Relaxed structures: Cd4HgZnSe6

In Cd4HgZnSe6, every Se atom was replaced by S or Te. Each began in the structure of Cd4HgZnSe6, and the atoms and the lattice relaxed within its symmetry.

Cd4HgZnSe6 (P3m1), relaxed in HSE06 (our DFT code):
{"group": "P3m1", "cell": {"a": 4.294, "c": 21.122}, "sites": [["Cd", "1a", 0, 0, 0.1705], ["Cd", "1c", "2/3", "1/3", 0.0008], ["Cd", "1c", "2/3", "1/3", 0.3403], ["Cd", "1c", "2/3", "1/3", 0.66], ["Hg", "1a", 0, 0, 0.8312], ["Se", "1a", 0, 0, 0.2963], ["Se", "1a", 0, 0, 0.6167], ["Se", "1a", 0, 0, 0.9573], ["Se", "1c", "2/3", "1/3", 0.1267], ["Se", "1c", "2/3", "1/3", 0.4665], ["Se", "1c", "2/3", "1/3", 0.786], ["Zn", "1a", 0, 0, 0.4995]]}

Cd4HgZnSe6 (P3m1), relaxed in r2SCAN+SOC (our DFT code):
{"group": "P3m1", "cell": {"a": 4.278, "c": 21.104}, "sites": [["Cd", "1a", 0, 0, 0.1708], ["Cd", "1c", "2/3", "1/3", 0.0009], ["Cd", "1c", "2/3", "1/3", 0.3409], ["Cd", "1c", "2/3", "1/3", 0.6598], ["Hg", "1a", 0, 0, 0.8313], ["Se", "1a", 0, 0, 0.2964], ["Se", "1a", 0, 0, 0.616], ["Se", "1a", 0, 0, 0.957], ["Se", "1c", "2/3", "1/3", 0.1266], ["Se", "1c", "2/3", "1/3", 0.4669], ["Se", "1c", "2/3", "1/3", 0.7856], ["Zn", "1a", 0, 0, 0.4995]]}

Cd4HgZnSe6 (P3m1), relaxed in LDA (SIESTA):
{"group": "P3m1", "cell": {"a": 4.224, "c": 20.768}, "sites": [["Cd", "1a", 0, 0, 0.1711], ["Cd", "1c", "2/3", "1/3", 0.0018], ["Cd", "1c", "2/3", "1/3", 0.3407], ["Cd", "1c", "2/3", "1/3", 0.6593], ["Hg", "1a", 0, 0, 0.8309], ["Se", "1a", 0, 0, 0.2968], ["Se", "1a", 0, 0, 0.6161], ["Se", "1a", 0, 0, 0.9575], ["Se", "1c", "2/3", "1/3", 0.1274], ["Se", "1c", "2/3", "1/3", 0.4667], ["Se", "1c", "2/3", "1/3", 0.7852], ["Zn", "1a", 0, 0, 0.4984]]}

Cd4HgZnS6 (P3m1), relaxed in HSE06 (our DFT code):
{"group": "P3m1", "cell": {"a": 4.113, "c": 20.192}, "sites": [["Cd", "1a", 0, 0, 0.1707], ["Cd", "1c", "2/3", "1/3", 0.0008], ["Cd", "1c", "2/3", "1/3", 0.3407], ["Cd", "1c", "2/3", "1/3", 0.6591], ["Hg", "1a", 0, 0, 0.831], ["S", "1a", 0, 0, 0.2968], ["S", "1a", 0, 0, 0.6161], ["S", "1a", 0, 0, 0.9573], ["S", "1c", "2/3", "1/3", 0.1269], ["S", "1c", "2/3", "1/3", 0.4671], ["S", "1c", "2/3", "1/3", 0.7854], ["Zn", "1a", 0, 0, 0.4997]]}

Cd4HgZnS6 (P3m1), relaxed in r2SCAN+SOC (our DFT code):
{"group": "P3m1", "cell": {"a": 4.097, "c": 20.183}, "sites": [["Cd", "1a", 0, 0, 0.1711], ["Cd", "1c", "2/3", "1/3", 0.0009], ["Cd", "1c", "2/3", "1/3", 0.3414], ["Cd", "1c", "2/3", "1/3", 0.659], ["Hg", "1a", 0, 0, 0.8311], ["S", "1a", 0, 0, 0.2969], ["S", "1a", 0, 0, 0.6153], ["S", "1a", 0, 0, 0.957], ["S", "1c", "2/3", "1/3", 0.1267], ["S", "1c", "2/3", "1/3", 0.4676], ["S", "1c", "2/3", "1/3", 0.7849], ["Zn", "1a", 0, 0, 0.4997]]}

Cd4HgZnS6 (P3m1), relaxed in LDA (SIESTA):
{"group": "P3m1", "cell": {"a": 4.033, "c": 19.873}, "sites": [["Cd", "1a", 0, 0, 0.1714], ["Cd", "1c", "2/3", "1/3", 0.0018], ["Cd", "1c", "2/3", "1/3", 0.3414], ["Cd", "1c", "2/3", "1/3", 0.6587], ["Hg", "1a", 0, 0, 0.8311], ["S", "1a", 0, 0, 0.2969], ["S", "1a", 0, 0, 0.6153], ["S", "1a", 0, 0, 0.9574], ["S", "1c", "2/3", "1/3", 0.1273], ["S", "1c", "2/3", "1/3", 0.4673], ["S", "1c", "2/3", "1/3", 0.7844], ["Zn", "1a", 0, 0, 0.4988]]}

Cd4HgZnTe6 (P3m1), relaxed in r2SCAN+SOC (our DFT code):
{"group": "P3m1", "cell": {"a": 4.574, "c": 22.613}, "sites": [["Cd", "1a", 0, 0, 0.1701], ["Cd", "1c", "2/3", "1/3", 0.0004], ["Cd", "1c", "2/3", "1/3", 0.34], ["Cd", "1c", "2/3", "1/3", 0.6617], ["Hg", "1a", 0, 0, 0.8314], ["Te", "1a", 0, 0, 0.2955], ["Te", "1a", 0, 0, 0.6175], ["Te", "1a", 0, 0, 0.9564], ["Te", "1c", "2/3", "1/3", 0.1259], ["Te", "1c", "2/3", "1/3", 0.4657], ["Te", "1c", "2/3", "1/3", 0.7872], ["Zn", "1a", 0, 0, 0.4998]]}

Cd4HgZnTe6 (P3m1), relaxed in LDA (SIESTA):
{"group": "P3m1", "cell": {"a": 4.502, "c": 22.155}, "sites": [["Cd", "1a", 0, 0, 0.1701], ["Cd", "1c", "2/3", "1/3", 0.0012], ["Cd", "1c", "2/3", "1/3", 0.3394], ["Cd", "1c", "2/3", "1/3", 0.6614], ["Hg", "1a", 0, 0, 0.8312], ["Te", "1a", 0, 0, 0.2957], ["Te", "1a", 0, 0, 0.6178], ["Te", "1a", 0, 0, 0.9571], ["Te", "1c", "2/3", "1/3", 0.1266], ["Te", "1c", "2/3", "1/3", 0.4654], ["Te", "1c", "2/3", "1/3", 0.7871], ["Zn", "1a", 0, 0, 0.4987]]}

Cd4HgZnS6 (P3m1), held on the lattice of Cd4HgZnSe6, relaxed in HSE06 (our DFT code):
{"group": "P3m1", "cell": {"a": 4.294, "c": 21.122}, "sites": [["Cd", "1a", 0, 0, 0.1701], ["Cd", "1c", "2/3", "1/3", 0.0003], ["Cd", "1c", "2/3", "1/3", 0.3399], ["Cd", "1c", "2/3", "1/3", 0.659], ["Hg", "1a", 0, 0, 0.8305], ["S", "1a", 0, 0, 0.2966], ["S", "1a", 0, 0, 0.6169], ["S", "1a", 0, 0, 0.9574], ["S", "1c", "2/3", "1/3", 0.1269], ["S", "1c", "2/3", "1/3", 0.4666], ["S", "1c", "2/3", "1/3", 0.786], ["Zn", "1a", 0, 0, 0.5015]]}

Cd4HgZnS6 (P3m1), held on the lattice of Cd4HgZnSe6, relaxed in r2SCAN (our DFT code):
{"group": "P3m1", "cell": {"a": 4.282, "c": 21.121}, "sites": [["Cd", "1a", 0, 0, 0.1707], ["Cd", "1c", "2/3", "1/3", 0.0008], ["Cd", "1c", "2/3", "1/3", 0.3405], ["Cd", "1c", "2/3", "1/3", 0.6584], ["Hg", "1a", 0, 0, 0.8307], ["S", "1a", 0, 0, 0.2969], ["S", "1a", 0, 0, 0.6158], ["S", "1a", 0, 0, 0.9577], ["S", "1c", "2/3", "1/3", 0.1271], ["S", "1c", "2/3", "1/3", 0.467], ["S", "1c", "2/3", "1/3", 0.7849], ["Zn", "1a", 0, 0, 0.5014]]}

Cd4HgZnS6 (P3m1), held on the lattice of Cd4HgZnSe6, relaxed in r2SCAN+SOC (our DFT code):
{"group": "P3m1", "cell": {"a": 4.279, "c": 21.103}, "sites": [["Cd", "1a", 0, 0, 0.1705], ["Cd", "1c", "2/3", "1/3", 0.0003], ["Cd", "1c", "2/3", "1/3", 0.3405], ["Cd", "1c", "2/3", "1/3", 0.6588], ["Hg", "1a", 0, 0, 0.8306], ["S", "1a", 0, 0, 0.2968], ["S", "1a", 0, 0, 0.6162], ["S", "1a", 0, 0, 0.9572], ["S", "1c", "2/3", "1/3", 0.1268], ["S", "1c", "2/3", "1/3", 0.4671], ["S", "1c", "2/3", "1/3", 0.7854], ["Zn", "1a", 0, 0, 0.5016]]}

Cd4HgZnS6 (P3m1), held on the lattice of Cd4HgZnSe6, relaxed in LDA (SIESTA):
{"group": "P3m1", "cell": {"a": 4.224, "c": 20.769}, "sites": [["Cd", "1a", 0, 0, 0.1704], ["Cd", "1c", "2/3", "1/3", 0.0009], ["Cd", "1c", "2/3", "1/3", 0.3402], ["Cd", "1c", "2/3", "1/3", 0.6592], ["Hg", "1a", 0, 0, 0.83], ["S", "1a", 0, 0, 0.2968], ["S", "1a", 0, 0, 0.6168], ["S", "1a", 0, 0, 0.9572], ["S", "1c", "2/3", "1/3", 0.1271], ["S", "1c", "2/3", "1/3", 0.4667], ["S", "1c", "2/3", "1/3", 0.7857], ["Zn", "1a", 0, 0, 0.5007]]}
